Crystal record: In6Ga2Se5S3 (P3m1)

The starting structure is that of InSe (P-6m2), with 3/8 of the Se replaced by S and 1/4 of the In replaced by Ga in one ordered arrangement.

How was it computed?
VASP relaxed the cell in PBE+D3(BJ), with PBE PAW potentials (S, Ga_d, Se, In_d), a 450 eV cutoff, Gaussian smearing of 0.02 eV. A copy was also relaxed with the machine-learned potential MACE-MPA-0+D3(BJ).

Computing times, on virtual CPUs of a shared server
Method | k-points | One run
PBE+D3(BJ) (VASP) | 8×8×1 | 3.1 min on 4 CPUs
LAK (VASP) | 8×8×1 | 34 min on 4 CPUs
MACE-MPA-0+D3(BJ) | n/a | under 1 s on 1 CPU
One run is the wall time to compute the 16-atom cell from scratch, at fixed geometry with those k-points, plus any analysis of its bands, orbitals and charges, which differs between methods.

The formation energy's elemental references include the S8 molecule.

Where are the atoms?
The crystal is trigonal (P3m1). Its primitive cell in POSCAR format:
In6Ga2Se5S3
1.0
3.9081 0 0
-1.9541 3.3845 0
0 0 32.494
S Ga Se In
3 2 5 6
Direct
0.6667 0.3333 0.0804
0.3333 0.6667 0.1684
0.3333 0.6667 0.6729
0.3333 0.6667 0.4602
0 0 0.7896
0.6667 0.3333 0.4255
0.3333 0.6667 0.332
0.6667 0.3333 0.9168
0.6667 0.3333 0.5825
0.3333 0.6667 0.8242
0 0 0.2903
0 0 0.2044
0.3333 0.6667 0.0445
0 0 0.7087
0.3333 0.6667 0.9586
0.3333 0.6667 0.5409

What does the calculation predict?
Property | Method and value
Formation energy (eV/atom) | PBE+D3(BJ) gives −0.524, MACE-MPA-0+D3(BJ) gives −0.549
Bulk modulus (GPa) | MACE-MPA-0+D3(BJ) gives 30

What is known of its stability?
At 0 K, MACE-MPA-0+D3(BJ) finds no imaginary vibration in a supercell of 64 atoms.